Relaxed structures: CsCuS2

Superlattices of CsCuS2 and RbCuS2 were built with (001) interfaces. Each has n planes of Cs and then n of Rb, and n was varied. Each stands free: its atoms and lattice relaxed, so the two kinds of layer share one in-plane lattice. The two pure crystals are given unstrained, in the same structure.

CsCuS2 (Cmcm), relaxed in r2SCAN (VASP):
{"group": "Cmcm", "cell": {"a": 6.221, "b": 13.654, "c": 6.649}, "sites": [["Cs", "4c", 0, 0.3333, 0.25], ["Cu", "4c", 0, 0.0019, 0.25], ["S", "8f", 0, 0.1054, 0.503]]}

CsRbCu2S4 (Amm2), 1 + 1 superlattice, relaxed in PBEsol (GPAW):
{"group": "Amm2", "cell": {"a": 6.655, "b": 5.914, "c": 13.31}, "sites": [["Cs", "2b", 0.5, 0, 0.6715], ["Cu", "2a", 0, 0, 0.0026], ["Cu", "2b", 0.5, 0, 0.9973], ["Rb", "2a", 0, 0, 0.329], ["S", "4c", 0.2445, 0, 0.8925], ["S", "4c", 0.2532, 0, 0.1073]]}

CsRbCu2S4 (C2/m), 2 + 2 superlattice, relaxed in PBEsol (GPAW):
{"group": "C2/m", "cell": {"a": 13.314, "b": 5.904, "c": 13.314, "beta": 90.07}, "sites": [["Cs", "4i", 0.1725, 0.5, 0.8732], ["Cu", "4i", 0.0025, 0, 0.6235], ["Cu", "4i", 0.0028, 0, 0.1267], ["Rb", "4i", 0.1708, 0.5, 0.3776], ["S", "4i", 0.1053, 0, 0.998], ["S", "4i", 0.1073, 0, 0.7501], ["S", "4i", 0.1075, 0, 0.2545], ["S", "4i", 0.1092, 0, 0.4979]]}

CsRbCu2S4 (Amm2), 3 + 3 superlattice, relaxed in r2SCAN (VASP):
{"group": "Amm2", "cell": {"a": 19.906, "b": 6.02, "c": 13.532}, "sites": [["Cs", "2a", 0, 0, 0.6694], ["Cs", "4c", 0.1685, 0, 0.3309], ["Cu", "2a", 0, 0, 0.9982], ["Cu", "2b", 0.5, 0, 0.0016], ["Cu", "4c", 0.1682, 0, 0.0017], ["Cu", "4c", 0.3349, 0, 0.9982], ["Rb", "2b", 0.5, 0, 0.3296], ["Rb", "4c", 0.3356, 0, 0.6704], ["S", "4c", 0.0832, 0, 0.1052], ["S", "4c", 0.0849, 0, 0.8947], ["S", "4c", 0.251, 0, 0.8933], ["S", "4c", 0.2529, 0, 0.1065], ["S", "4c", 0.4164, 0, 0.1079], ["S", "4c", 0.4185, 0, 0.892]]}

CsRbCu2S4 (Amm2), 3 + 3 superlattice, relaxed in PBEsol (GPAW):
{"group": "Amm2", "cell": {"a": 19.951, "b": 5.903, "c": 13.332}, "sites": [["Cs", "2a", 0, 0, 0.6729], ["Cs", "4c", 0.1687, 0, 0.3277], ["Cu", "2a", 0, 0, 0.9973], ["Cu", "2b", 0.5, 0, 0.0021], ["Cu", "4c", 0.1683, 0, 0.0028], ["Cu", "4c", 0.335, 0, 0.9976], ["Rb", "2b", 0.5, 0, 0.329], ["Rb", "4c", 0.3359, 0, 0.671], ["S", "4c", 0.0827, 0, 0.106], ["S", "4c", 0.0856, 0, 0.8941], ["S", "4c", 0.2506, 0, 0.8929], ["S", "4c", 0.2535, 0, 0.1076], ["S", "4c", 0.4162, 0, 0.1087], ["S", "4c", 0.4188, 0, 0.891]]}

RbCuS2 (Cmcm), relaxed in PBEsol (GPAW):
{"group": "Cmcm", "cell": {"a": 5.717, "b": 13.141, "c": 6.638}, "sites": [["Cu", "4c", 0, 0.0026, 0.25], ["Rb", "4c", 0, 0.3275, 0.25], ["S", "8f", 0, 0.109, 0.5042]]}
